NbV3Mo2Si2 (Pmm2)

NbV3Mo2Si2 was built from V2MoSi (P42/mmc) by replacing 25% of the V by Nb in an ordered pattern.

We optimised the atoms and lattice with plane-wave r2SCAN, keeping the symmetry. For comparison we relaxed it with PBEsol and the machine-learned potential PET-OMat-S.

Computing times, on virtual CPUs of a shared Intel Xeon server
Method | k-points | One run
r2SCAN | 8×8×8 | 2.5 min on 2 CPUs
PBEsol | 8×8×8 | 3.9 min on 1 CPU
PET-OMat-S | n/a | under 1 s on 1 CPU
PBEsol+DMFT (w2dynamics) | 8×8×8 | not given
One run is the wall time to compute the 8-atom cell from scratch, at fixed geometry with those k-points, plus any analysis of its bands, orbitals and charges, which differs between methods. DMFT's k-points and times are for primitive cells, which can have fewer atoms, and one run covers its bands and all the iterations of its loop.

The density of states is a broadened average over interpolated bands, and can be 20% or more from the value at the Fermi level itself.

data_NbV3Mo2Si2
_symmetry_space_group_name_H-M 'Pmm2'
_symmetry_Int_Tables_number 25
_cell_length_a 4.791
_cell_length_b 4.894
_cell_length_c 4.789
_cell_angle_alpha 90
_cell_angle_beta 90
_cell_angle_gamma 90
loop_
_atom_site_label
_atom_site_fract_x
_atom_site_fract_y
_atom_site_fract_z
Si1 0.5 0 0.992
Si2 0 0.5 0.5072
Nb1 0 0 0.2494
V1 0 0 0.7507
V2 0.2503 0.5 0.0004
Mo1 0.5 0.2514 0.4999

At 0 K, PBEsol finds no imaginary vibration at the zone centre. Its r2SCAN energy of mixing from V2MoSi and Nb2MoSi in the P42/mmc structure is +19 meV/atom.

Property | Method and value
Formation energy (eV/atom) | r2SCAN gives −0.459, PBEsol gives −0.477, PET-OMat-S gives −0.397
Volume per atom (Å³) | r2SCAN gives 14.04, PBEsol gives 13.80, PET-OMat-S gives 14.28
Bulk modulus (GPa) | r2SCAN gives 222, PBEsol gives 226, PET-OMat-S gives 195
Density of states within 0.4 eV of E_F (states/eV per atom) | r2SCAN gives 0.72, PBEsol gives 0.78
Shear modulus (GPa) | r2SCAN gives 122, PBEsol gives 122, PET-OMat-S gives 103
Debye temperature from elasticity (K) | r2SCAN gives 562, PBEsol gives 561, PET-OMat-S gives 519

It has no band gap in r2SCAN. Dynamical mean-field theory (PBEsol+DMFT in w2dynamics; U = 3.2 eV and J = 0.53 eV on Mo d; U = 3 eV and J = 0.48 eV on Nb d; U = 4.9 eV and J = 0.64 eV on V d) describes the paramagnet at 600 K. Such results depend on U and J. The paramagnet is a Fermi liquid. It has a mass enhancement of 1.2 and no large unscreened d moment.